Trigonal K2YTlI6 from first principles

The starting structure is a calculated one from the Alexandria database (agm004958184).

We optimised the atoms and lattice with plane-wave r2SCAN in our DFT code, keeping the symmetry. We then ran the hybrid HSE06 (our DFT code) on the result. For comparison we relaxed it with PBEsol (our DFT code).

Computing times, on virtual CPUs of a shared AMD EPYC server
Method | k-points | One run
r2SCAN (our DFT code) | 4×4×4 | 87 s on 1 CPU
PBEsol (our DFT code) | 4×4×4 | 64 s on 1 CPU
r2SCAN+D3(BJ)-ATM (our DFT code) | 4×4×4 | 52 s on 1 CPU
MVS (VASP) | 4×4×4 | not given
HSE06 (our DFT code) | 2×2×2 | 58 s on 1 CPU
HISS (our DFT code) | 2×2×2 | 72 s on 1 CPU
One run is the wall time to compute the 10-atom cell from scratch, at fixed geometry with those k-points, plus any analysis of its bands, orbitals and charges, which differs between methods.

Spin-orbit coupling is left out of the properties listed below, though the crystal holds I and Tl. The formation energy's elemental references include the I2 molecule.

The crystal is trigonal (R3). Its primitive cell in POSCAR format:
K2YTlI6
1.0
4.3064 2.4863 7.396
-4.3064 2.4863 7.396
0 -4.9726 7.396
K Y I Tl
2 1 6 1
Direct
0.9996 0.9996 0.9996
0.5116 0.5116 0.5116
0.3076 0.3076 0.3076
0.9618 0.189 0.5439
0.189 0.5439 0.9618
0.5439 0.9618 0.189
0.4137 0.0972 0.6614
0.0972 0.6614 0.4137
0.6614 0.4137 0.0972
0.8 0.8 0.8

K has 6 I at 3.50 to 3.62 Å; Y has 6 I at 3.04 to 3.06 Å; Tl has 6 I at 3.42 to 3.56 Å.

Property | Method and value
Band gap (eV) | r2SCAN gives 3.40, HSE06 gives 3.91, PBEsol gives 2.85
Formation energy (eV/atom) | r2SCAN gives −1.628, PBEsol gives −1.449
Volume per atom (Å³) | r2SCAN gives 47.51, PBEsol gives 45.24
Mean static permittivity | r2SCAN gives 8.0, PBEsol gives 8.7
Bulk modulus (GPa) | PBEsol gives 13
Harmonic-mean electron mass (m_e) | r2SCAN gives 0.878, PBEsol gives 0.790

In r2SCAN the gap is indirect; the valence edge is mainly I p; the conduction edge is mainly Y d.

At 0 K, r2SCAN finds no imaginary vibration at the zone centre.